Relaxed structures: Th2Zn

The amount of Cd in Th2Zn was varied, by putting it in place of one Zn atom in cells of 24 and 12 atoms. In each cell the atoms and the lattice relaxed.

Th2Zn (I4/mcm), relaxed in r2SCAN+D3(BJ)-ATM:
{"group": "I4/mcm", "cell": {"a": 7.619, "c": 5.482}, "sites": [["Th", "8h", 0.1581, 0.3419, 0.5], ["Zn", "4a", 0, 0, 0.25]]}

Cd substituting for Zn in Th2Zn (I4/mcm), 12.5% Cd, relaxed in r2SCAN:
{"group": "I422", "cell": {"a": 10.908, "c": 11.006}, "sites": [["Cd", "2a", 0, 0, 0], ["Th", "16k", 0.0913, 0.2497, 0.6253], ["Th", "16k", 0.0934, 0.254, 0.1262], ["Zn", "2b", 0, 0, 0.5], ["Zn", "4c", 0, 0.5, 0], ["Zn", "4d", 0, 0.5, 0.25], ["Zn", "4e", 0, 0, 0.2546]]}

Cd substituting for Zn in Th2Zn (I4/mcm), 12.5% Cd, relaxed in PBEsol:
{"group": "I422", "cell": {"a": 10.68, "c": 10.961}, "sites": [["Cd", "2a", 0, 0, 0], ["Th", "16k", 0.091, 0.2497, 0.6253], ["Th", "16k", 0.0935, 0.2541, 0.1263], ["Zn", "2b", 0, 0, 0.5], ["Zn", "4c", 0, 0.5, 0], ["Zn", "4d", 0, 0.5, 0.25], ["Zn", "4e", 0, 0, 0.2534]]}

Cd substituting for Zn in Th2Zn (I4/mcm), 12.5% Cd, relaxed in r2SCAN+D3(BJ)-ATM:
{"group": "I422", "cell": {"a": 10.846, "c": 10.966}, "sites": [["Cd", "2a", 0, 0, 0], ["Th", "16k", 0.0912, 0.2497, 0.6253], ["Th", "16k", 0.0934, 0.2539, 0.1263], ["Zn", "2b", 0, 0, 0.5], ["Zn", "4c", 0, 0.5, 0], ["Zn", "4d", 0, 0.5, 0.25], ["Zn", "4e", 0, 0, 0.2544]]}

Cd substituting for Zn in Th2Zn (I4/mcm), 25% Cd, relaxed in r2SCAN:
{"group": "P422", "cell": {"a": 7.723, "c": 5.558}, "sites": [["Cd", "1a", 0, 0, 0], ["Th", "8p", 0.1608, 0.3465, 0.7463], ["Zn", "1b", 0, 0, 0.5], ["Zn", "1c", 0.5, 0.5, 0], ["Zn", "1d", 0.5, 0.5, 0.5]]}

Cd substituting for Zn in Th2Zn (I4/mcm), 25% Cd, relaxed in PBEsol:
{"group": "P422", "cell": {"a": 7.582, "c": 5.502}, "sites": [["Cd", "1a", 0, 0, 0], ["Th", "8p", 0.1609, 0.3465, 0.7467], ["Zn", "1b", 0, 0, 0.5], ["Zn", "1c", 0.5, 0.5, 0], ["Zn", "1d", 0.5, 0.5, 0.5]]}

Cd substituting for Zn in Th2Zn (I4/mcm), 25% Cd, relaxed in r2SCAN+D3(BJ)-ATM:
{"group": "P422", "cell": {"a": 7.687, "c": 5.529}, "sites": [["Cd", "1a", 0, 0, 0], ["Th", "8p", 0.1609, 0.3466, 0.7463], ["Zn", "1b", 0, 0, 0.5], ["Zn", "1c", 0.5, 0.5, 0], ["Zn", "1d", 0.5, 0.5, 0.5]]}
